Computed properties of Ba2CaZr3O9 (Amm2)

This crystal was built from Ba2CaTi3O9 (Amm2; itself made from BaTiO3 by substitution) by replacing Ti by Hf, then replacing Hf by Zr.

The geometry is from PBE (VASP, 520 eV cutoff) under symmetry constraints. Single-point runs followed with the hybrid HSE06@PBE (GPAW) and r2SCAN (VASP). Values from the machine-learned potential SevenNet-l3i5 follow a separate relaxation.

Computing times, on virtual CPUs of a shared server
Method | k-points | One run
PBE (VASP) | 6×5×5 | not given
r2SCAN (VASP) | 6×5×5 | not given
HSE06@PBE (GPAW) | 3×3×3 | 7.1 min on 6 CPUs
SevenNet-l3i5 | n/a | 1.1 s on 1 CPU
One run is the wall time to compute the 15-atom cell from scratch, at fixed geometry with those k-points, plus any analysis of its bands, orbitals and charges, which differs between methods.

A machine-learned potential finds that this structure, once disturbed, distorts and gains at least 15 meV per atom.

Band gap (eV): PBE gives 3.29, HSE06@PBE gives 5.16, r2SCAN gives 3.80
Formation energy (eV/atom): PBE gives −3.251, SevenNet-l3i5 gives −3.182
Volume per atom (Å³): PBE gives 14.94, SevenNet-l3i5 gives 15.17
Harmonic-mean electron mass (m_e): PBE gives 0.651

In PBE the gap is indirect; the valence edge is mainly O p; the conduction edge is mainly Zr d.

At 0 K, SevenNet-l3i5 finds it unstable, with imaginary vibration at the zone centre (down to 131i cm⁻¹).

The crystal is orthorhombic (Amm2). Its primitive cell in fractional coordinates:
a, b, c = 4.194, 9.466, 9.466 Å; α, β, γ = 36.6°, 90°, 90°
O 0.5 0.497 0.9933
O 0.5 0.9933 0.497
O 0 0.1546 0.1546
O 0.5 0.1692 0.655
O 0.5 0.655 0.1692
O 0 0.827 0.827
O 0.5 0.8392 0.3136
O 0.5 0.3136 0.8392
O 0 0.5004 0.5004
Ca 0 0.0227 0.0227
Zr 0.5 0.1668 0.1668
Zr 0.5 0.8364 0.8364
Zr 0.5 0.499 0.499
Ba 0 0.6687 0.6687
Ba 0 0.337 0.337